Relaxed structures: Ba2SrZn

One point defect at a time was put into Ba2SrZn: Sr-on-Ba antisite; Zn interstitial. The perfect cell has 32 atoms. Its lattice was held, and the atoms relaxed.

Ba2SrZn (P4/mmm), relaxed in PBEsol:
{"group": "P4/mmm", "cell": {"a": 4.089, "c": 10.345}, "sites": [["Ba", "2g", 0, 0, 0.32], ["Sr", "1c", 0.5, 0.5, 0], ["Zn", "1d", 0.5, 0.5, 0.5]]}

A neutral Sr-on-Ba antisite in Ba2SrZn (P4/mmm), 32-atom cell, relaxed in r2SCAN:
{"group": "I4mm", "cell": {"a": 11.839, "c": 21.48}, "sites": [["Ba", "2a", 0, 0, 0.3398], ["Ba", "2a", 0, 0, 0.661], ["Ba", "2a", 0, 0, 0.8381], ["Ba", "4b", 0, 0.5, 0.1615], ["Ba", "4b", 0, 0.5, 0.3379], ["Ba", "8c", 0.249, 0.249, 0.1613], ["Ba", "8c", 0.2498, 0.2498, 0.8387], ["Sr", "2a", 0, 0, 0.1621], ["Sr", "8d", 0, 0.2478, 0.0015], ["Sr", "8d", 0, 0.2511, 0.5001], ["Zn", "8d", 0, 0.2458, 0.2491], ["Zn", "8d", 0, 0.2493, 0.7494]]}

A neutral Sr-on-Ba antisite in Ba2SrZn (P4/mmm), 32-atom cell, relaxed in PBEsol:
{"group": "I4mm", "cell": {"a": 11.565, "c": 20.69}, "sites": [["Ba", "2a", 0, 0, 0.3416], ["Ba", "2a", 0, 0, 0.6596], ["Ba", "2a", 0, 0, 0.8396], ["Ba", "4b", 0, 0.5, 0.1599], ["Ba", "4b", 0, 0.5, 0.3394], ["Ba", "8c", 0.2492, 0.2492, 0.1599], ["Ba", "8c", 0.2499, 0.2499, 0.8401], ["Sr", "2a", 0, 0, 0.1607], ["Sr", "8d", 0, 0.2481, 0.0012], ["Sr", "8d", 0, 0.251, 0.5001], ["Zn", "8d", 0, 0.2469, 0.2494], ["Zn", "8d", 0, 0.2498, 0.7494]]}

A neutral Zn interstitial in Ba2SrZn (P4/mmm), 32-atom cell, relaxed in r2SCAN:
{"group": "I4/mmm", "cell": {"a": 11.839, "c": 21.48}, "sites": [["Ba", "4e", 0, 0, 0.1614], ["Ba", "4e", 0, 0, 0.3388], ["Ba", "8g", 0, 0.5, 0.1625], ["Ba", "16m", 0.249, 0.249, 0.3387], ["Sr", "8i", 0, 0.2464, 0], ["Sr", "8j", 0, 0.2618, 0.5], ["Zn", "2b", 0, 0, 0.5], ["Zn", "16n", 0, 0.2497, 0.2495]]}

A neutral Zn interstitial in Ba2SrZn (P4/mmm), 32-atom cell, relaxed in PBEsol:
{"group": "I4/mmm", "cell": {"a": 11.565, "c": 20.69}, "sites": [["Ba", "4e", 0, 0, 0.1589], ["Ba", "4e", 0, 0, 0.3377], ["Ba", "8g", 0, 0.5, 0.161], ["Ba", "16m", 0.2483, 0.2483, 0.3403], ["Sr", "8i", 0, 0.2463, 0], ["Sr", "8j", 0, 0.2623, 0.5], ["Zn", "2b", 0, 0, 0.5], ["Zn", "16n", 0, 0.2501, 0.2486]]}
